Crystal record: V2IrCu (P4/mmm)

V2IrCu was modelled from V2NiCu (P4/mmm) by replacing Ni by Ir.

Structure relaxed by r2SCAN in a DFT program. Relaxed separately: PBEsol.

Computing times, on virtual CPUs of a shared AMD EPYC server
Method | k-points | One run
r2SCAN | 16×16×5 | 37 s on 1 CPU
PBEsol | 16×16×5 | 26 s on 1 CPU
r2SCAN+SOC | 16×16×5 | 72 s on 1 CPU
HSE06 | 13×13×4 | 45 s on 4 CPUs
One run is the wall time to compute the 4-atom cell from scratch, at fixed geometry with those k-points, plus any analysis of its bands, orbitals and charges, which differs between methods.

The plasma energy is the unscreened one, from the bands' slopes on the Fermi surface, which was sampled on a fine grid of its own, and not on the k-mesh. It is not the plasmon's energy, which is shifted by transitions between bands. Among metals that have been measured, Drude fits to optical data mostly come within 10% of such values for simple and noble metals. They are up to about 40% lower for transition metals and their compounds, and lower still for strongly correlated ones. The mean over directions is a root mean square. Spin-orbit coupling can matter with Ir: in tests on metals with 5d elements, it lowered the plasma energy by 5% typically and 17% at most. The resistivity is only the part that phonons cause in a perfect, ordered crystal, by the Boltzmann equation with harmonic phonons and no thermal expansion. In tests, half of 74 compounds measured 1.1 to 2 times r2SCAN's value, or 1.2 to 2.1 times PBEsol's, in part from their defects. A quarter measured more, carbides often several times as much, and a few about a third less than was computed. Spin-orbit coupling is left out, and can matter with Ir: in tests with Ta, W, Re, Ir and Pt, leaving it out put the resistivity 4 to 36% low. With a mean free path under about 3 nm a real metal's resistivity begins to saturate. That is left out, and may be why PBEsol puts titanium's and vanadium's about 25% high. The mean over directions is the inverse of the mean conductivity, and is near a polycrystal's value.

The crystal is tetragonal (P4/mmm). Its primitive cell in fractional coordinates:
a, b, c = 2.696, 2.696, 7.254 Å; α, β, γ = 90°, 90°, 90°
V 0 0 0.251
V 0 0 0.749
Ir 0.5 0.5 0
Cu 0.5 0.5 0.5

Property | r2SCAN | PBEsol
Formation energy (eV/atom) | −0.170 | −0.145
Volume per atom (Å³) | 13.18 | 12.98
Resistivity from phonons at 300 K (mean over directions), in μΩ cm | n/a | 52.5
Drude plasma energy (mean over directions), in eV | 5.68 | 5.90

It has no band gap in r2SCAN, and the states at the Fermi level are mainly V d. It has none in HSE06 either.

At 0 K, r2SCAN finds an imaginary vibration in a supercell of 200 atoms, which may only come from too few k-points, though PBEsol finds no imaginary vibration in a supercell of 200 atoms.